Relaxed structures: LuH2

In LuH2, every Lu atom was replaced by Ti or La. Each began in the structure of LuH2, and the atoms and the lattice relaxed within its symmetry.

LuH2 (Fm-3m), relaxed in PBEsol+SOC (VASP):
{"group": "Fm-3m", "cell": {"a": 4.961}, "sites": [["H", "8c", 0.25, 0.25, 0.25], ["Lu", "4a", 0, 0, 0]]}

LuH2 (Fm-3m), relaxed in TPSS (VASP):
{"group": "Fm-3m", "cell": {"a": 4.824}, "sites": [["H", "8c", 0.25, 0.25, 0.25], ["Lu", "4a", 0, 0, 0]]}

LuH2 (Fm-3m), relaxed in rev-vdW-DF2 (CP2K):
{"group": "Fm-3m", "cell": {"a": 4.975}, "sites": [["H", "8c", 0.25, 0.25, 0.25], ["Lu", "4a", 0, 0, 0]]}

TiH2 (Fm-3m), relaxed in PBEsol+SOC (VASP):
{"group": "Fm-3m", "cell": {"a": 4.376}, "sites": [["H", "8c", 0.25, 0.25, 0.25], ["Ti", "4a", 0, 0, 0]]}

TiH2 (Fm-3m), relaxed in TPSS (VASP):
{"group": "Fm-3m", "cell": {"a": 4.405}, "sites": [["H", "8c", 0.25, 0.25, 0.25], ["Ti", "4a", 0, 0, 0]]}

LaH2 (Fm-3m), relaxed in PBEsol+SOC (VASP):
{"group": "Fm-3m", "cell": {"a": 5.59}, "sites": [["H", "8c", 0.25, 0.25, 0.25], ["La", "4a", 0, 0, 0]]}

LaH2 (Fm-3m), relaxed in TPSS (VASP):
{"group": "Fm-3m", "cell": {"a": 5.63}, "sites": [["H", "8c", 0.25, 0.25, 0.25], ["La", "4a", 0, 0, 0]]}

LaH2 (Fm-3m), relaxed in rev-vdW-DF2 (CP2K):
{"group": "Fm-3m", "cell": {"a": 5.642}, "sites": [["H", "8c", 0.25, 0.25, 0.25], ["La", "4a", 0, 0, 0]]}

LaH2 (Fm-3m), held on the lattice of LuH2, relaxed in r2SCAN (VASP):
{"group": "Fm-3m", "cell": {"a": 5.004}, "sites": [["H", "8c", 0.25, 0.25, 0.25], ["La", "4a", 0, 0, 0]]}

LaH2 (Fm-3m), held on the lattice of LuH2, relaxed in PBEsol (GPAW):
{"group": "Fm-3m", "cell": {"a": 4.956}, "sites": [["H", "8c", 0.25, 0.25, 0.25], ["La", "4a", 0, 0, 0]]}

LaH2 (Fm-3m), held on the lattice of LuH2, relaxed in PBEsol+SOC (VASP):
{"group": "Fm-3m", "cell": {"a": 4.961}, "sites": [["H", "8c", 0.25, 0.25, 0.25], ["La", "4a", 0, 0, 0]]}

LaH2 (Fm-3m), held on the lattice of LuH2, relaxed in TPSS (VASP):
{"group": "Fm-3m", "cell": {"a": 4.825}, "sites": [["H", "8c", 0.25, 0.25, 0.25], ["La", "4a", 0, 0, 0]]}

LaH2 (Fm-3m), held on the lattice of LuH2, relaxed in rev-vdW-DF2 (CP2K):
{"group": "Fm-3m", "cell": {"a": 4.975}, "sites": [["H", "8c", 0.25, 0.25, 0.25], ["La", "4a", 0, 0, 0]]}
